Relaxed structures: Ti7VCN7

The amount of As in Ti7VCN7 was varied, by putting it in place of one N atom (site 5 of 7) in cells of 48 and 16 atoms. In each cell the atoms and the lattice relaxed.

Ti7VCN7 (R3m), relaxed in PBEsol:
{"group": "R3m", "cell": {"a": 2.97, "c": 58.118}, "sites": [["C", "3a", 0, 0, 0.9367], ["N", "3a", 0, 0, 0.0629], ["N", "3a", 0, 0, 0.1879], ["N", "3a", 0, 0, 0.3128], ["N", "3a", 0, 0, 0.4379], ["N", "3a", 0, 0, 0.5608], ["N", "3a", 0, 0, 0.6877], ["N", "3a", 0, 0, 0.8132], ["Ti", "3a", 0, 0, 0.0003], ["Ti", "3a", 0, 0, 0.1252], ["Ti", "3a", 0, 0, 0.249], ["Ti", "3a", 0, 0, 0.3752], ["Ti", "3a", 0, 0, 0.501], ["Ti", "3a", 0, 0, 0.6246], ["Ti", "3a", 0, 0, 0.7506], ["V", "3a", 0, 0, 0.8742]]}

Ti7VCN7 (R3m), relaxed in HSE06:
{"group": "R3m", "cell": {"a": 2.972, "c": 58.169}, "sites": [["C", "3a", 0, 0, 0.0634], ["N", "3a", 0, 0, 0.1867], ["N", "3a", 0, 0, 0.3123], ["N", "3a", 0, 0, 0.439], ["N", "3a", 0, 0, 0.562], ["N", "3a", 0, 0, 0.6872], ["N", "3a", 0, 0, 0.8124], ["N", "3a", 0, 0, 0.9371], ["Ti", "3a", 0, 0, 0.2491], ["Ti", "3a", 0, 0, 0.3756], ["Ti", "3a", 0, 0, 0.4985], ["Ti", "3a", 0, 0, 0.6249], ["Ti", "3a", 0, 0, 0.751], ["Ti", "3a", 0, 0, 0.8749], ["Ti", "3a", 0, 0, 0.9996], ["V", "3a", 0, 0, 0.1262]]}

As substituting for N (site 5 of 7) in Ti7VCN7 (R3m), 4.76% As, relaxed in r2SCAN:
48
Lattice="-0.0009 5.2287 -0.0007 4.5278 -2.6151 -0.0007 -1.5042 -0.8684 -19.794" pbc="T T T"
Ti 1.505 -0.874 -19.756
Ti 0.002 1.754 -19.756
Ti -1.499 4.354 -19.756
N 0.003 0.002 -18.538
N 3.022 0.002 -18.539
N 1.512 2.616 -18.539
Ti 3.021 -1.741 -17.325
Ti 1.513 0.872 -17.325
Ti 0.003 3.488 -17.312
N 1.514 -0.869 -16.105
N 0.003 1.744 -16.1
N 3.021 1.744 -16.1
Ti 0.01 -0.001 -14.895
Ti 3.016 -0.002 -14.894
Ti 1.513 2.623 -14.896
N 3.022 -1.741 -13.681
N 1.513 0.873 -13.681
N 0.004 3.489 -13.682
Ti 0.005 1.745 -12.46
Ti 3.022 1.746 -12.461
Ti 1.513 -0.869 -12.411
N 0.032 -0.013 -11.237
N 2.994 -0.014 -11.238
N 1.513 2.649 -11.238
Ti 3.126 -1.803 -10.059
Ti 1.511 0.994 -10.059
Ti -0.099 3.429 -10.066
N 0.008 1.749 -8.684
N 3.027 1.747 -8.685
As 1.514 -0.869 -8.488
V -0.29 0.183 -7.368
V 3.329 0.179 -7.381
V 1.522 2.272 -7.369
N 2.991 -1.731 -6.133
N 1.506 0.841 -6.133
N 0.022 3.499 -6.13
Ti 1.508 -0.872 -4.948
Ti -0.004 1.741 -4.828
Ti 3.014 1.741 -4.829
C -0.007 0.001 -3.658
C 3.02 0 -3.658
C 1.506 2.607 -3.658
Ti 3.004 -1.737 -2.42
Ti 1.507 0.855 -2.42
Ti 0.01 3.492 -2.421
N 1.507 -0.873 -1.162
N -0.003 1.742 -1.151
N 3.016 1.741 -1.152

As substituting for N (site 5 of 7) in Ti7VCN7 (R3m), 4.76% As, relaxed in PBEsol:
48
Lattice="-0.0009 5.192 -0.0006 4.496 -2.5968 -0.0006 -1.4941 -0.8626 -19.6497" pbc="T T T"
Ti 1.495 -0.868 -19.612
Ti 0.002 1.739 -19.613
Ti -1.491 4.325 -19.613
N 0.002 0.002 -18.403
N 2.999 0.001 -18.404
N 1.501 2.597 -18.404
Ti 3 -1.729 -17.197
Ti 1.501 0.867 -17.197
Ti 0.002 3.463 -17.189
N 1.502 -0.863 -15.987
N 0.003 1.732 -15.983
N 2.999 1.732 -15.984
Ti 0.008 -0.001 -14.786
Ti 2.997 -0.001 -14.786
Ti 1.501 2.603 -14.787
N 3.001 -1.729 -13.58
N 1.502 0.868 -13.58
N 0.003 3.463 -13.58
Ti 0.004 1.733 -12.365
Ti 3.001 1.733 -12.365
Ti 1.503 -0.863 -12.329
N 0.035 -0.015 -11.153
N 2.97 -0.016 -11.154
N 1.502 2.633 -11.154
Ti 3.1 -1.787 -9.987
Ti 1.501 0.982 -9.987
Ti -0.094 3.407 -9.993
N 0.008 1.736 -8.612
N 3.006 1.735 -8.613
As 1.503 -0.863 -8.416
V -0.289 0.181 -7.309
V 3.307 0.178 -7.324
V 1.51 2.255 -7.31
N 2.956 -1.711 -6.093
N 1.495 0.819 -6.093
N 0.035 3.482 -6.089
Ti 1.498 -0.866 -4.904
Ti -0.004 1.728 -4.805
Ti 2.993 1.728 -4.806
C -0.009 0.002 -3.633
C 3 0.001 -3.633
C 1.496 2.587 -3.633
Ti 2.985 -1.727 -2.397
Ti 1.496 0.852 -2.397
Ti 0.007 3.466 -2.398
N 1.496 -0.867 -1.159
N -0.003 1.73 -1.149
N 2.995 1.729 -1.15

As substituting for N (site 5 of 7) in Ti7VCN7 (R3m), 4.76% As, relaxed in HSE06:
48
Lattice="-0.0005 5.1961 -0.0005 4.4997 -2.5985 -0.0005 -1.4964 -0.8639 -19.6935" pbc="T T T"
Ti 1.487 -0.874 -19.661
Ti 0.001 1.756 -19.653
Ti -1.479 4.319 -19.653
N 0.003 0 -18.445
N 3.004 0.002 -18.448
N 1.501 2.6 -18.446
Ti 2.997 -1.724 -17.239
Ti 1.506 0.859 -17.239
Ti 0.003 3.466 -17.205
N 1.506 -0.862 -16.02
N 0.001 1.732 -16.017
N 3 1.733 -16.017
Ti 0.011 0.001 -14.831
Ti 2.99 -0.006 -14.815
Ti 1.506 2.607 -14.832
N 3.001 -1.73 -13.619
N 1.503 0.866 -13.619
N 0.004 3.467 -13.62
Ti 0.01 1.726 -12.391
Ti 3 1.743 -12.391
Ti 1.5 -0.866 -12.347
N 0.033 -0.015 -11.183
N 2.971 -0.017 -11.183
N 1.503 2.634 -11.184
Ti 3.102 -1.796 -10.02
Ti 1.496 0.987 -10.02
Ti -0.094 3.41 -10.039
N 0.004 1.736 -8.66
N 3.005 1.734 -8.661
As 1.501 -0.866 -8.442
V -0.306 0.187 -7.331
V 3.311 0.18 -7.331
V 1.508 2.239 -7.331
N 2.979 -1.721 -6.1
N 1.499 0.843 -6.1
N 0.017 3.474 -6.099
Ti 1.5 -0.866 -4.918
Ti -0.001 1.731 -4.78
Ti 2.998 1.732 -4.781
C -0.003 0.001 -3.637
C 3.001 0 -3.637
C 1.499 2.595 -3.637
Ti 2.982 -1.724 -2.399
Ti 1.498 0.846 -2.399
Ti 0.017 3.474 -2.401
N 1.499 -0.867 -1.155
N -0.001 1.731 -1.137
N 2.998 1.732 -1.138

As substituting for N (site 5 of 7) in Ti7VCN7 (R3m), 14.3% As, relaxed in r2SCAN:
16
Lattice="3.0217 0 0 -1.5108 -2.6168 0 0 1.7446 -20.7435" pbc="T T T"
Ti 1.511 -0.872 -20.642
N 0 0 -19.443
Ti 1.511 0.872 -18.227
N 1.511 -0.872 -17.002
Ti 0 0 -15.809
N 1.511 0.872 -14.588
Ti 1.511 -0.872 -13.342
N 0 0 -12.13
Ti 1.511 0.872 -11.044
As 1.511 -0.872 -8.974
V 0 0 -7.08
N 0 -1.745 -6.103
Ti 1.511 -0.872 -4.842
C 0 0 -3.59
Ti 0 -1.745 -2.387
N 1.511 -0.872 -1.116

As substituting for N (site 5 of 7) in Ti7VCN7 (R3m), 14.3% As, relaxed in PBEsol:
16
Lattice="2.9939 0 0 -1.497 -2.5928 0 0 1.7285 -20.7145" pbc="T T T"
Ti 1.497 -0.864 -20.608
N 0 0 -19.416
Ti 1.497 0.864 -18.208
N 1.497 -0.864 -16.989
Ti 0 0 -15.802
N 1.497 0.864 -14.588
Ti 1.497 -0.864 -13.353
N 0 0 -12.141
Ti 1.497 0.864 -11.061
As 1.497 -0.864 -8.968
V 0 0 -7.031
N 0 -1.729 -6.066
Ti 1.497 -0.864 -4.807
C 0 0 -3.565
Ti 0 -1.729 -2.363
N 1.497 -0.864 -1.107

As substituting for N (site 5 of 7) in Ti7VCN7 (R3m), 14.3% As, relaxed in HSE06:
16
Lattice="2.9993 0 0 -1.4996 -2.5975 0 0 1.7316 -20.6602" pbc="T T T"
Ti 1.5 -0.866 -20.564
N 0 0 -19.368
Ti 1.5 0.866 -18.153
N 1.5 -0.866 -16.938
Ti 0 0 -15.749
N 1.5 0.866 -14.534
Ti 1.5 -0.866 -13.28
N 0 0 -12.087
Ti 1.5 0.866 -11
As 1.5 -0.866 -8.913
V 0 0 -7.046
N 0 -1.732 -6.062
Ti 1.5 -0.866 -4.841
C 0 0 -3.574
Ti 0 -1.732 -2.384
N 1.5 -0.866 -1.119
